Relaxed structures: V

Hydrostatic pressure was applied to V. The atoms and the lattice relaxed at each pressure.

V (Im-3m), relaxed in SCAN (GPAW):
{"group": "Im-3m", "cell": {"a": 2.983}, "sites": [["V", "2a", 0, 0, 0]]}

V (Im-3m), at 2.5 GPa, relaxed in PBEsol (VASP):
{"group": "Im-3m", "cell": {"a": 2.948}, "sites": [["V", "2a", 0, 0, 0]]}

V (Im-3m), at 2.5 GPa, relaxed in PBE (Quantum ESPRESSO):
{"group": "Im-3m", "cell": {"a": 2.984}, "sites": [["V", "2a", 0, 0, 0]]}

V (Im-3m), at 2.5 GPa, relaxed in SCAN (GPAW):
{"group": "Im-3m", "cell": {"a": 2.97}, "sites": [["V", "2a", 0, 0, 0]]}

V (Im-3m), at 5 GPa, relaxed in PBEsol (VASP):
{"group": "Im-3m", "cell": {"a": 2.936}, "sites": [["V", "2a", 0, 0, 0]]}

V (Im-3m), at 5 GPa, relaxed in SCAN (GPAW):
{"group": "Im-3m", "cell": {"a": 2.959}, "sites": [["V", "2a", 0, 0, 0]]}

V (Im-3m), at 7.5 GPa, relaxed in PBEsol (VASP):
{"group": "Im-3m", "cell": {"a": 2.925}, "sites": [["V", "2a", 0, 0, 0]]}

V (Im-3m), at 7.5 GPa, relaxed in PBE (Quantum ESPRESSO):
{"group": "Im-3m", "cell": {"a": 2.959}, "sites": [["V", "2a", 0, 0, 0]]}

V (Im-3m), at 7.5 GPa, relaxed in SCAN (GPAW):
{"group": "Im-3m", "cell": {"a": 2.947}, "sites": [["V", "2a", 0, 0, 0]]}

V (Im-3m), at 10 GPa, relaxed in PBEsol (VASP):
{"group": "Im-3m", "cell": {"a": 2.914}, "sites": [["V", "2a", 0, 0, 0]]}

V (Im-3m), at 10 GPa, relaxed in SCAN (GPAW):
{"group": "Im-3m", "cell": {"a": 2.937}, "sites": [["V", "2a", 0, 0, 0]]}
